Fe2CoNi2 (Cm)

The starting structure is that of Fe (Fm-3m), with 2/5 of the Fe replaced by Ni and 1/5 of the Fe replaced by Co in one ordered arrangement.

Structure relaxed by PBE in a DFT program. Also run on that structure: r2SCAN. Relaxed separately: the machine-learned potential MACE-MPA-0.

Computing times, on virtual CPUs of a shared Intel Xeon (Granite Rapids) server
Method | k-points | One run
PBE | 15×15×15 | 2.7 min on 16 CPUs
r2SCAN | 15×15×15 | 3.2 min on 16 CPUs
MACE-MPA-0 | n/a | under 1 s on 1 CPU
One run is the wall time to compute the 5-atom cell from scratch, at fixed geometry with those k-points, plus any analysis of its bands, orbitals and charges, which differs between methods.

The density of states is a broadened average over interpolated bands, and can be 20% or more from the value at the Fermi level itself. Bulk Fe2CoNi2 was computed with parallel spins. At its relaxed geometry under PBE, the lower of two antiparallel starts ends about 30 meV per magnetic atom higher, and no other order was tried. A review of the runs doubts the density of states, as the average over energy may be far from the value at the Fermi level itself, and can even change the other way.

The crystal is monoclinic, Cm (No. 8), with a = 8.363 Å, b = 2.504 Å, c = 6.193 Å, β = 119.6°. Its sites are Fe 2a (0.797, 0, 0.191), 2a (0.402, 0, 0.606); Co 2a (0.002, 0, 0.007); Ni 2a (0.599, 0, 0.398), 2a (0.201, 0, 0.798).

At 0 K, MACE-MPA-0 finds no imaginary vibration in a supercell of 80 atoms.

Property | Method and value
Formation energy (eV/atom) | PBE gives −0.006, MACE-MPA-0 gives −0.002
Bulk modulus (GPa) | MACE-MPA-0 gives 170
Density of states within 0.4 eV of E_F (states/eV per atom) | PBE gives 1.03, r2SCAN gives 0.79